Relaxed structures: SrMnSn

Hydrostatic pressure was applied to SrMnSn. The atoms and the lattice relaxed at each pressure.

SrMnSn (P4/nmm), spin-polarized, relaxed in r2SCAN (VASP):
{"group": "P4/nmm", "origin": 2, "cell": {"a": 4.682, "c": 7.692}, "sites": [["Mn", "2a", 0.25, 0.75, 0], ["Sn", "2c", 0.25, 0.25, 0.2104], ["Sr", "2c", 0.25, 0.25, 0.6751]]}

SrMnSn (P4/nmm), spin-polarized, relaxed in PBEsol (VASP):
{"group": "P4/nmm", "origin": 2, "cell": {"a": 4.574, "c": 7.533}, "sites": [["Mn", "2a", 0.25, 0.75, 0], ["Sn", "2c", 0.25, 0.25, 0.2033], ["Sr", "2c", 0.25, 0.25, 0.6779]]}

SrMnSn (P4/nmm), spin-polarized, relaxed in GAM (VASP):
{"group": "P4/nmm", "origin": 2, "cell": {"a": 4.797, "c": 7.757}, "sites": [["Mn", "2a", 0.25, 0.75, 0], ["Sn", "2c", 0.25, 0.25, 0.2258], ["Sr", "2c", 0.25, 0.25, 0.7005]]}

SrMnSn (P4/nmm), at 0.5 GPa, spin-polarized, relaxed in r2SCAN (VASP):
{"group": "P4/nmm", "origin": 2, "cell": {"a": 4.663, "c": 7.661}, "sites": [["Mn", "2a", 0.25, 0.75, 0], ["Sn", "2c", 0.25, 0.25, 0.2111], ["Sr", "2c", 0.25, 0.25, 0.6745]]}

SrMnSn (P4/nmm), at 0.5 GPa, spin-polarized, relaxed in PBEsol (VASP):
{"group": "P4/nmm", "origin": 2, "cell": {"a": 4.558, "c": 7.497}, "sites": [["Mn", "2a", 0.25, 0.75, 0], ["Sn", "2c", 0.25, 0.25, 0.2038], ["Sr", "2c", 0.25, 0.25, 0.6772]]}

SrMnSn (P4/nmm), at 0.5 GPa, spin-polarized, relaxed in GAM (VASP):
{"group": "P4/nmm", "origin": 2, "cell": {"a": 4.776, "c": 7.705}, "sites": [["Mn", "2a", 0.25, 0.75, 0], ["Sn", "2c", 0.25, 0.25, 0.2264], ["Sr", "2c", 0.25, 0.25, 0.6991]]}

SrMnSn (P4/nmm), at 1 GPa, spin-polarized, relaxed in r2SCAN (VASP):
{"group": "P4/nmm", "origin": 2, "cell": {"a": 4.647, "c": 7.63}, "sites": [["Mn", "2a", 0.25, 0.75, 0], ["Sn", "2c", 0.25, 0.25, 0.2116], ["Sr", "2c", 0.25, 0.25, 0.6741]]}

SrMnSn (P4/nmm), at 1 GPa, spin-polarized, relaxed in PBEsol (VASP):
{"group": "P4/nmm", "origin": 2, "cell": {"a": 4.543, "c": 7.467}, "sites": [["Mn", "2a", 0.25, 0.75, 0], ["Sn", "2c", 0.25, 0.25, 0.2044], ["Sr", "2c", 0.25, 0.25, 0.6765]]}

SrMnSn (P4/nmm), at 1 GPa, spin-polarized, relaxed in GAM (VASP):
{"group": "P4/nmm", "origin": 2, "cell": {"a": 4.755, "c": 7.658}, "sites": [["Mn", "2a", 0.25, 0.75, 0], ["Sn", "2c", 0.25, 0.25, 0.2271], ["Sr", "2c", 0.25, 0.25, 0.6978]]}

SrMnSn (P4/nmm), at 1.5 GPa, spin-polarized, relaxed in r2SCAN (VASP):
{"group": "P4/nmm", "origin": 2, "cell": {"a": 4.633, "c": 7.6}, "sites": [["Mn", "2a", 0.25, 0.75, 0], ["Sn", "2c", 0.25, 0.25, 0.2121], ["Sr", "2c", 0.25, 0.25, 0.6735]]}

SrMnSn (P4/nmm), at 1.5 GPa, spin-polarized, relaxed in PBEsol (VASP):
{"group": "P4/nmm", "origin": 2, "cell": {"a": 4.529, "c": 7.438}, "sites": [["Mn", "2a", 0.25, 0.75, 0], ["Sn", "2c", 0.25, 0.25, 0.205], ["Sr", "2c", 0.25, 0.25, 0.6759]]}

SrMnSn (P4/nmm), at 1.5 GPa, spin-polarized, relaxed in GAM (VASP):
{"group": "P4/nmm", "origin": 2, "cell": {"a": 4.735, "c": 7.616}, "sites": [["Mn", "2a", 0.25, 0.75, 0], ["Sn", "2c", 0.25, 0.25, 0.2276], ["Sr", "2c", 0.25, 0.25, 0.6968]]}

SrMnSn (P4/nmm), at 2 GPa, spin-polarized, relaxed in r2SCAN (VASP):
{"group": "P4/nmm", "origin": 2, "cell": {"a": 4.618, "c": 7.574}, "sites": [["Mn", "2a", 0.25, 0.75, 0], ["Sn", "2c", 0.25, 0.25, 0.2125], ["Sr", "2c", 0.25, 0.25, 0.6731]]}

SrMnSn (P4/nmm), at 2 GPa, spin-polarized, relaxed in PBEsol (VASP):
{"group": "P4/nmm", "origin": 2, "cell": {"a": 4.515, "c": 7.411}, "sites": [["Mn", "2a", 0.25, 0.75, 0], ["Sn", "2c", 0.25, 0.25, 0.2056], ["Sr", "2c", 0.25, 0.25, 0.6754]]}

SrMnSn (P4/nmm), at 2 GPa, spin-polarized, relaxed in GAM (VASP):
{"group": "P4/nmm", "origin": 2, "cell": {"a": 4.717, "c": 7.578}, "sites": [["Mn", "2a", 0.25, 0.75, 0], ["Sn", "2c", 0.25, 0.25, 0.2281], ["Sr", "2c", 0.25, 0.25, 0.6959]]}
